Relaxed structures: PbB2O3F2

In PbB2O3F2, every Pb atom was replaced by Sr, Cd or Ba. Each began in the structure of PbB2O3F2, and the atoms and the lattice relaxed within its symmetry.

PbB2O3F2 (P31m), relaxed in rev-vdW-DF2 (VASP):
{"group": "P31m", "cell": {"a": 4.538, "c": 4.693}, "sites": [["B", "2b", "1/3", "2/3", 0.4569], ["F", "2b", "1/3", "2/3", 0.7737], ["O", "3c", 0, 0.3966, 0.3608], ["Pb", "1a", 0, 0, 0.01]]}

PbB2O3F2 (P31m), relaxed in SCAN+rVV10 (VASP):
{"group": "P31m", "cell": {"a": 4.505, "c": 4.631}, "sites": [["B", "2b", "1/3", "2/3", 0.4569], ["F", "2b", "1/3", "2/3", 0.7749], ["O", "3c", 0, 0.3963, 0.3606], ["Pb", "1a", 0, 0, 0.008]]}

SrB2O3F2 (P31m), relaxed in rev-vdW-DF2 (VASP):
{"group": "P31m", "cell": {"a": 4.468, "c": 4.575}, "sites": [["B", "2b", "1/3", "2/3", 0.4527], ["F", "2b", "1/3", "2/3", 0.7947], ["O", "3c", 0, 0.3816, 0.3694], ["Sr", "1a", 0, 0, 0.9507]]}

SrB2O3F2 (P31m), relaxed in SCAN+rVV10 (VASP):
{"group": "P31m", "cell": {"a": 4.44, "c": 4.531}, "sites": [["B", "2b", "1/3", "2/3", 0.453], ["F", "2b", "1/3", "2/3", 0.7951], ["O", "3c", 0, 0.3822, 0.3699], ["Sr", "1a", 0, 0, 0.9475]]}

CdB2O3F2 (P31m), unstable to distortion according to a learned potential, relaxed in rev-vdW-DF2 (VASP):
{"group": "P31m", "cell": {"a": 4.427, "c": 4.433}, "sites": [["B", "2b", "1/3", "2/3", 0.4501], ["Cd", "1a", 0, 0, 0.0041], ["F", "2b", "1/3", "2/3", 0.7905], ["O", "3c", 0, 0.3773, 0.356]]}

CdB2O3F2 (P31m), unstable to distortion according to a learned potential, relaxed in SCAN+rVV10 (VASP):
{"group": "P31m", "cell": {"a": 4.378, "c": 4.355}, "sites": [["B", "2b", "1/3", "2/3", 0.4499], ["Cd", "1a", 0, 0, 0.9908], ["F", "2b", "1/3", "2/3", 0.7951], ["O", "3c", 0, 0.3738, 0.3575]]}

BaB2O3F2 (P31m), relaxed in rev-vdW-DF2 (VASP):
{"group": "P31m", "cell": {"a": 4.567, "c": 4.808}, "sites": [["B", "2b", "1/3", "2/3", 0.4561], ["Ba", "1a", 0, 0, 0.9581], ["F", "2b", "1/3", "2/3", 0.7805], ["O", "3c", 0, 0.3994, 0.374]]}

BaB2O3F2 (P31m), relaxed in SCAN+rVV10 (VASP):
{"group": "P31m", "cell": {"a": 4.543, "c": 4.775}, "sites": [["B", "2b", "1/3", "2/3", 0.4566], ["Ba", "1a", 0, 0, 0.9566], ["F", "2b", "1/3", "2/3", 0.7798], ["O", "3c", 0, 0.4012, 0.3746]]}

BaB2O3F2 (P31m), held on the lattice of PbB2O3F2, relaxed in r2SCAN+rVV10 (VASP):
{"group": "P31m", "cell": {"a": 4.511, "c": 4.626}, "sites": [["B", "2b", "1/3", "2/3", 0.4558], ["Ba", "1a", 0, 0, 0.9431], ["F", "2b", "1/3", "2/3", 0.7893], ["O", "3c", 0, 0.3954, 0.3733]]}

BaB2O3F2 (P31m), held on the lattice of PbB2O3F2, relaxed in rev-vdW-DF2 (VASP):
{"group": "P31m", "cell": {"a": 4.538, "c": 4.693}, "sites": [["B", "2b", "1/3", "2/3", 0.4555], ["Ba", "1a", 0, 0, 0.9478], ["F", "2b", "1/3", "2/3", 0.7873], ["O", "3c", 0, 0.3954, 0.3733]]}

BaB2O3F2 (P31m), held on the lattice of PbB2O3F2, relaxed in SCAN+rVV10 (VASP):
{"group": "P31m", "cell": {"a": 4.505, "c": 4.631}, "sites": [["B", "2b", "1/3", "2/3", 0.4559], ["Ba", "1a", 0, 0, 0.9443], ["F", "2b", "1/3", "2/3", 0.7884], ["O", "3c", 0, 0.3963, 0.3735]]}
